Relaxed structures: MgZn3O4

The amount of N in MgZn3O4 was varied, by putting it in place of one O atom (next to 2 Mg and 2 Zn) in cells of 32, 16 and 8 atoms. In each cell the atoms and the lattice relaxed.

MgZn3O4 (Pmm2), relaxed in PBEsol (VASP):
{"group": "Pmm2", "cell": {"a": 3.236, "b": 6.451, "c": 4.54}, "sites": [["Mg", "1c", 0.5, 0, 0.5042], ["O", "1a", 0, 0, 0.7483], ["O", "1b", 0, 0.5, 0.7486], ["O", "2h", 0.5, 0.2481, 0.2509], ["Zn", "1d", 0.5, 0.5, 0.4964], ["Zn", "2g", 0, 0.25, 0.0003]]}

MgZn3O4 (Pmm2), relaxed in LDA+U (Quantum ESPRESSO):
{"group": "Pmm2", "cell": {"a": 3.195, "b": 6.371, "c": 4.486}, "sites": [["Mg", "1c", 0.5, 0, 0.5038], ["O", "1a", 0, 0, 0.7477], ["O", "1b", 0, 0.5, 0.7489], ["O", "2h", 0.5, 0.248, 0.2511], ["Zn", "1d", 0.5, 0.5, 0.4969], ["Zn", "2g", 0, 0.2499, 0.0003]]}

N substituting for O (next to 2 Mg and 2 Zn) in MgZn3O4 (Pmm2), 6.25% N, spin-polarized, relaxed in PBEsol (VASP):
{"group": "Fmm2", "cell": {"a": 13.038, "b": 13.041, "c": 8.952}, "sites": [["Mg", "8c", 0, 0.1224, 0.2526], ["Mg", "8c", 0, 0.1299, 0.7438], ["N", "4a", 0, 0, 0.6169], ["O", "4a", 0, 0, 0.1265], ["O", "8b", 0.25, 0.25, 0.1258], ["O", "8c", 0, 0.2444, 0.1249], ["O", "8d", 0.2449, 0, 0.1248], ["O", "16e", 0.1237, 0.1255, 0.8719], ["O", "16e", 0.1255, 0.1245, 0.3769], ["Zn", "8d", 0.122, 0, 0.9964], ["Zn", "8d", 0.1272, 0, 0.509], ["Zn", "16e", 0.1251, 0.2493, 0.0002], ["Zn", "16e", 0.2495, 0.1246, 0.2516]]}

N substituting for O (next to 2 Mg and 2 Zn) in MgZn3O4 (Pmm2), 6.25% N, spin-polarized, relaxed in PBE (SIESTA):
{"group": "Fmm2", "cell": {"a": 13.209, "b": 13.237, "c": 9.045}, "sites": [["Mg", "8c", 0, 0.1221, 0.253], ["Mg", "8c", 0, 0.1309, 0.7438], ["N", "4a", 0, 0, 0.6182], ["O", "4a", 0, 0, 0.126], ["O", "8b", 0.25, 0.25, 0.1258], ["O", "8c", 0, 0.2439, 0.1246], ["O", "8d", 0.2444, 0, 0.1257], ["O", "16e", 0.1242, 0.1255, 0.8716], ["O", "16e", 0.1258, 0.1244, 0.3776], ["Zn", "8d", 0.1221, 0, 0.9959], ["Zn", "8d", 0.1283, 0, 0.5091], ["Zn", "16e", 0.1252, 0.2493, 0.9998], ["Zn", "16e", 0.2493, 0.1248, 0.2509]]}

N substituting for O (next to 2 Mg and 2 Zn) in MgZn3O4 (Pmm2), 12.5% N, spin-polarized, relaxed in PBEsol (VASP):
16
Lattice="-3.2243 0 -4.5865 3.2243 0 -4.5865 0 -6.4522 0" pbc="T T T"
Zn -1.608 -3.226 -6.878
Zn 1.608 -3.226 -6.878
O 0 -3.226 -5.713
N 0 0 -5.685
Zn 0 -4.87 -4.604
Zn 0 -1.582 -4.604
O -1.61 -4.825 -3.436
O 1.61 -4.825 -3.436
O -1.61 -1.627 -3.436
O 1.61 -1.627 -3.436
Mg -1.593 0 -2.317
Mg 1.593 0 -2.317
O 0 0 -1.154
O 0 -3.226 -1.146
Zn 0 -4.841 0
Zn 0 -1.611 0

N substituting for O (next to 2 Mg and 2 Zn) in MgZn3O4 (Pmm2), 12.5% N, spin-polarized, relaxed in PBE (SIESTA):
16
Lattice="-3.2477 0 -4.696 3.2477 0 -4.696 0 -6.5166 0" pbc="T T T"
Zn -1.614 -3.258 -7.035
Zn 1.614 -3.258 -7.035
O 0 -3.258 -5.843
N 0 0 -5.803
Zn 0 -4.909 -4.696
Zn 0 -1.608 -4.696
O -1.632 -4.865 -3.517
O 1.632 -4.865 -3.517
O -1.632 -1.651 -3.517
O 1.632 -1.651 -3.517
Mg -1.614 0 -2.391
Mg 1.614 0 -2.391
O 0 -3.258 -1.181
O 0 0 -1.194
Zn 0 -4.884 -0.01
Zn 0 -1.633 -0.01

N substituting for O (next to 2 Mg and 2 Zn) in MgZn3O4 (Pmm2), 25% N, spin-polarized, relaxed in PBEsol (VASP):
8
Lattice="-3.162 0 0 0 0 -4.7162 0 -6.4197 0" pbc="T T T"
O -1.581 -4.771 -3.53
O -1.581 -1.649 -3.53
Mg -1.581 0 -2.444
Zn -1.581 -3.21 -2.343
O 0 -3.21 -1.149
N 0 0 -1.122
Zn 0 -4.845 -0.015
Zn 0 -1.575 -0.015

N substituting for O (next to 2 Mg and 2 Zn) in MgZn3O4 (Pmm2), 25% N, spin-polarized, relaxed in LDA+U (Quantum ESPRESSO) (doubtful):
8
Lattice="-3.0719 0 0 0 0 -4.7768 0 -6.2952 0" pbc="T T T"
O -1.536 -4.678 -3.569
O -1.536 -1.618 -3.569
Mg -1.536 0 -2.496
Zn -1.536 -3.148 -2.376
O 0 -3.148 -1.165
N 0 0 -1.14
Zn 0 -4.737 -0.007
Zn 0 -1.558 -0.007

N substituting for O (next to 2 Mg and 2 Zn) in MgZn3O4 (Pmm2), 25% N, spin-polarized, relaxed in r2SCAN (VASP):
8
Lattice="-3.1727 0 0 0 0 -4.7144 0 -6.4345 0" pbc="T T T"
O -1.586 -4.791 -3.523
O -1.586 -1.644 -3.523
Mg -1.586 0 -2.454
Zn -1.586 -3.217 -2.345
O 0 -3.217 -1.15
N 0 0 -1.128
Zn 0 -4.842 -0.01
Zn 0 -1.592 -0.01

N substituting for O (next to 2 Mg and 2 Zn) in MgZn3O4 (Pmm2), 25% N, spin-polarized, relaxed in PBE (SIESTA):
8
Lattice="-3.1941 0 0 0 0 -4.8196 0 -6.4845 0" pbc="T T T"
O -1.597 -4.814 -3.607
O -1.597 -1.67 -3.607
Mg -1.597 0 -2.51
Zn -1.597 -3.242 -2.389
O 0 -3.242 -1.178
N 0 0 -1.148
Zn 0 -4.885 -0.01
Zn 0 -1.599 -0.01
